Computed properties of Nb2IrPtSi2 (Pmc21)

This crystal was derived from NbPtSi (Pnma) by making a 1 + 1 superlattice of Pt and Ir (010) planes.

Method
Our DFT code relaxed the cell in r2SCAN, with our DFT code's soft PAW datasets, plane waves to 500 eV, Gaussian smearing of 0.1 eV. A copy was also relaxed with the hybrid HSE06 (our DFT code) and PBEsol (our DFT code).

Computing times, on virtual CPUs of a shared AMD EPYC server
Method | k-points | One run
r2SCAN (our DFT code) | 8×5×4 | 84 s on 1 CPU
r2SCAN (VASP) | 8×5×4 | not given
PBEsol (our DFT code) | 8×5×4 | 57 s on 1 CPU
TM (VASP) | 8×5×4 | not given
r2SCAN+rVV10+SOC (our DFT code) | 8×5×4 | 88 s on 4 CPUs
HSE06 (our DFT code) | 8×5×4 | 74 s on 6 CPUs
HSE12 (our DFT code) | 8×5×4 | 82 s on 6 CPUs
One run is the wall time to compute the 12-atom cell from scratch, at fixed geometry with those k-points, plus any analysis of its bands, orbitals and charges, which differs between methods.

HSE06 tends to make a metal's bands too wide and its moments too large, so a GGA is often nearer to measurement. The density of states is a broadened average over interpolated bands, and can be 20% or more from the value at the Fermi level itself.

Properties
Formation energy (eV/atom): r2SCAN gives −0.895, HSE06 gives −0.997, PBEsol gives −0.890
Volume per atom (Å³): r2SCAN gives 14.96, HSE06 gives 14.80, PBEsol gives 14.77
Bulk modulus (GPa): PBEsol gives 250
Density of states within 0.4 eV of E_F (states/eV per atom): r2SCAN gives 0.44, HSE06 gives 0.33, PBEsol gives 0.49
Shear modulus (GPa): PBEsol gives 120
Debye temperature from elasticity (K): PBEsol gives 431

It has no band gap in r2SCAN, and the states at the Fermi level are mainly Nb d. It has none in HSE06 or HSE12 either.

Stability
At 0 K, PBEsol finds no imaginary vibration at the zone centre.

Structure
The crystal is orthorhombic (Pmc21). Its primitive cell in extended XYZ format, in Å:
12
Lattice="0 0 -3.791 0 -6.4565 0 -7.3356 0 0" pbc="T T T"
Si -4.632 -1.49 -2.843
Si -2.773 -4.949 -0.948
Si -0.895 -1.721 -0.948
Si -6.371 -4.718 -2.843
Nb -2.44 -3.05 -2.843
Nb -4.898 -3.396 -0.948
Nb -6.105 -0.168 -0.948
Nb -1.228 -6.278 -2.843
Ir -6.895 -2.293 -2.843
Ir -4.109 -5.522 -2.843
Pt -0.478 -4.192 -0.948
Pt -3.19 -0.964 -0.948